Relaxed structures: Hf2ZrS3Se3

Sheets with different numbers of layers were taken from layered Hf2ZrS3Se3, stacked as in the bulk. Each sheet stands free in vacuum, and its atoms and in-plane lattice relaxed.

Hf2ZrS3Se3 (Cm), relaxed in PBE+D3(BJ) (VASP):
{"group": "Cm", "cell": {"a": 13.422, "b": 3.668, "c": 8.724, "beta": 105.15}, "sites": [["Hf", "2a", 0.1674, 0.5, 0.3334], ["Hf", "2a", 0.3325, 0, 0.6666], ["S", "2a", 0.3057, 0.5, 0.8557], ["S", "2a", 0.3578, 0.5, 0.478], ["S", "2a", 0.4748, 0, 0.1954], ["Se", "2a", 0.0337, 0.5, 0.8001], ["Se", "2a", 0.1301, 0, 0.5326], ["Se", "2a", 0.2026, 0, 0.1343], ["Zr", "2a", 0.4954, 0.5, 0.0039]]}

Hf2ZrS3Se3 (Cm), relaxed in vdW-DF-C09 (SIESTA):
{"group": "Cm", "cell": {"a": 13.412, "b": 3.672, "c": 8.721, "beta": 105.0}, "sites": [["Hf", "2a", 0.1675, 0.5, 0.3333], ["Hf", "2a", 0.3326, 0, 0.6667], ["S", "2a", 0.3056, 0.5, 0.8561], ["S", "2a", 0.358, 0.5, 0.4776], ["S", "2a", 0.4746, 0, 0.1956], ["Se", "2a", 0.0335, 0.5, 0.8], ["Se", "2a", 0.1302, 0, 0.5324], ["Se", "2a", 0.2027, 0, 0.1343], ["Zr", "2a", 0.4953, 0.5, 0.0039]]}

A sheet of Hf2ZrS3Se3 (Cm), 1 layer, relaxed in PBE+D3(BJ) (VASP):
9
Lattice="3.6844 0 0 -1.8422 9.5439 0 0 0 16.2252" pbc="T T F"
Se 1.842 1.099 6.486
Se 1.842 7.383 6.507
S 0 4.238 6.731
Zr 0 0.008 8.137
Hf 1.842 3.184 8.139
Hf 0 6.354 8.129
S 0 8.479 9.531
S 0 2.12 9.555
Se 1.842 5.311 9.759

A sheet of Hf2ZrS3Se3 (Cm), 1 layer, relaxed in vdW-DF-C09 (SIESTA):
9
Lattice="3.6772 0 0 -1.8386 9.5231 0 0 0 16.2252" pbc="T T F"
Se 1.839 1.105 6.483
Se 1.839 7.359 6.51
S 0 4.229 6.738
Zr 0 0.007 8.123
Hf 1.839 3.175 8.145
Hf 0 6.342 8.134
S 0 8.469 9.525
S 0 2.107 9.555
Se 1.839 5.3 9.761

A sheet of Hf2ZrS3Se3 (Cm), 2 layers, relaxed in PBE+D3(BJ) (VASP):
18
Lattice="3.6777 0 0 -1.8388 9.5279 0 0 0 22.1639" pbc="T T F"
Se 1.839 1.087 6.484
Se 1.839 7.392 6.481
S 0 4.229 6.703
Zr 0 0.008 8.148
Hf 1.839 3.18 8.114
Hf 0 6.349 8.094
S 0 2.128 9.546
S 0 8.452 9.534
Se 1.839 5.312 9.716
Se 1.839 0.984 12.462
Se 0 4.206 12.465
S 1.839 7.36 12.663
Zr 1.839 3.133 14.119
Hf 0 6.31 14.083
Hf 1.839 9.471 14.068
S 0 2.048 15.504
S 1.839 5.259 15.51
Se 0 8.428 15.703

A sheet of Hf2ZrS3Se3 (Cm), 2 layers, relaxed in vdW-DF-C09 (SIESTA):
18
Lattice="3.6761 0 0 -1.838 9.5227 0 0 0 22.1639" pbc="T T F"
Se 1.838 1.091 6.504
Se 1.838 7.383 6.503
S 0 4.226 6.727
Hf 1.838 3.176 8.135
Hf 0 6.347 8.112
Zr 0 0.008 8.16
S 0 2.121 9.569
S 0 8.451 9.554
Se 1.838 5.311 9.733
Se 1.838 0.98 12.446
Se 0 4.205 12.449
S 1.838 7.358 12.64
Zr 1.838 3.132 14.1
Hf 0 6.306 14.061
Hf 1.838 9.467 14.051
S 0 2.049 15.484
S 1.838 5.255 15.488
Se 0 8.422 15.681

A sheet of Hf2ZrS3Se3 (Cm), 3 layers, relaxed in PBE+D3(BJ) (VASP):
27
Lattice="3.6756 0 0 -1.8378 9.5221 0 0 0 28.1026" pbc="T T F"
Se 1.838 1.082 6.482
Se 1.838 7.383 6.482
S 0 4.223 6.701
Zr 0 0.005 8.148
Hf 1.838 3.175 8.112
Hf 0 6.342 8.096
S 0 2.124 9.545
S 0 8.444 9.536
Se 1.838 5.304 9.718
Se 1.838 1.001 12.44
Se 0 4.195 12.463
S 1.838 7.354 12.639
Hf 1.838 9.47 14.037
Zr 1.838 3.132 14.126
Hf 0 6.307 14.058
S 0 2.036 15.503
S 1.838 5.266 15.497
Se 0 8.432 15.661
Se 0 4.115 18.4
Se 1.838 7.335 18.403
S 1.838 0.965 18.6
Hf 1.838 3.075 20.007
Hf 1.838 9.438 20.02
Zr 0 6.263 20.058
S 1.838 5.178 21.444
S 0 8.388 21.449
Se 0 2.032 21.642

A sheet of Hf2ZrS3Se3 (Cm), 3 layers, relaxed in vdW-DF-C09 (SIESTA):
27
Lattice="3.6757 0 0 -1.8378 9.5232 0 0 0 28.1026" pbc="T T F"
Se 1.838 1.086 6.506
Se 1.838 7.379 6.505
S 0 4.223 6.728
Hf 1.838 3.172 8.135
Hf 0 6.344 8.115
Zr 0 0.004 8.162
S 0 2.118 9.569
S 0 8.448 9.557
Se 1.838 5.306 9.735
Se 1.838 1.004 12.44
Se 0 4.199 12.467
S 1.838 7.359 12.636
Hf 1.838 9.476 14.035
Zr 1.838 3.136 14.129
Hf 0 6.31 14.058
S 0 2.04 15.509
S 1.838 5.269 15.502
Se 0 8.438 15.658
Se 0 4.11 18.383
Se 1.838 7.333 18.385
S 1.838 0.965 18.576
Hf 1.838 3.073 19.988
Zr 0 6.262 20.037
Hf 1.838 9.435 19.996
S 1.838 5.178 21.421
S 0 8.385 21.424
Se 0 2.027 21.617
